MgAg5 (F-43m)

MgAg5 was built from CaAu5 (F-43m) by replacing Au by Ag, then replacing Ca by Ba, then replacing Ba by Mg.

Method
PBEsol: plane-wave DFT (our DFT code), gave the structure
HSE06: hybrid DFT (our DFT code), relaxed for itself
MACE-MPA-0: machine-learned potential, relaxed for itself
r2SCAN: meta-GGA DFT (VASP), relaxed for itself

Computing times, on virtual CPUs of a shared AMD EPYC server
Method | k-points | One run
PBEsol (our DFT code) | 9×9×9 | 30 s on 1 CPU
r2SCAN (VASP) | 9×9×9 | not given
r2SCAN-L (VASP) | 9×9×9 | not given
HISS (our DFT code) | 7×7×7 | 51 s on 6 CPUs
HSE06 (our DFT code) | 7×7×7 | 54 s on 6 CPUs
MACE-MPA-0 | n/a | under 1 s on 1 CPU
One run is the wall time to compute the 6-atom cell from scratch, at fixed geometry with those k-points, plus any analysis of its bands, orbitals and charges, which differs between methods.

A machine-learned potential finds that this structure, once disturbed, distorts and gains at least 119 meV per atom. PBEsol: This metal's shear constants change too much with the k-mesh or smearing to give. HSE06 tends to make a metal's bands too wide and its moments too large, so a GGA is often nearer to measurement. The density of states is a broadened average over interpolated bands, and can be 20% or more from the value at the Fermi level itself.

Structure
Cubic, F-43m (No. 216), with a = 7.601 Å
Mg 4a (0, 0, 0)
Ag 4c (1/4, 1/4, 1/4), 16e (0.125, 0.125, 0.625)

Properties
Property | Method and value
Formation energy (eV/atom) | PBEsol gives 0.021, HSE06 gives 0.026, MACE-MPA-0 gives 0.009, r2SCAN gives 0.046
Volume per atom (Å³) | PBEsol gives 18.30, HSE06 gives 19.38, MACE-MPA-0 gives 19.69, r2SCAN gives 18.86
Bulk modulus (GPa) | PBEsol gives 94, HSE06 gives 73, MACE-MPA-0 gives 69, r2SCAN gives 86
Density of states at E_F (states/eV per atom) | PBEsol gives 0.36, HSE06 gives 0.32, r2SCAN gives 0.34
Highest phonon at Γ (cm⁻¹) | PBEsol gives 280, HSE06 gives 252, MACE-MPA-0 gives 243, r2SCAN gives 268

It has no band gap in PBEsol. It has none in HISS or HSE06 either.

Stability
At 0 K, PBEsol finds it unstable, with imaginary vibration at the zone centre (down to 40i cm⁻¹). In PBEsol it is unstable against its elements.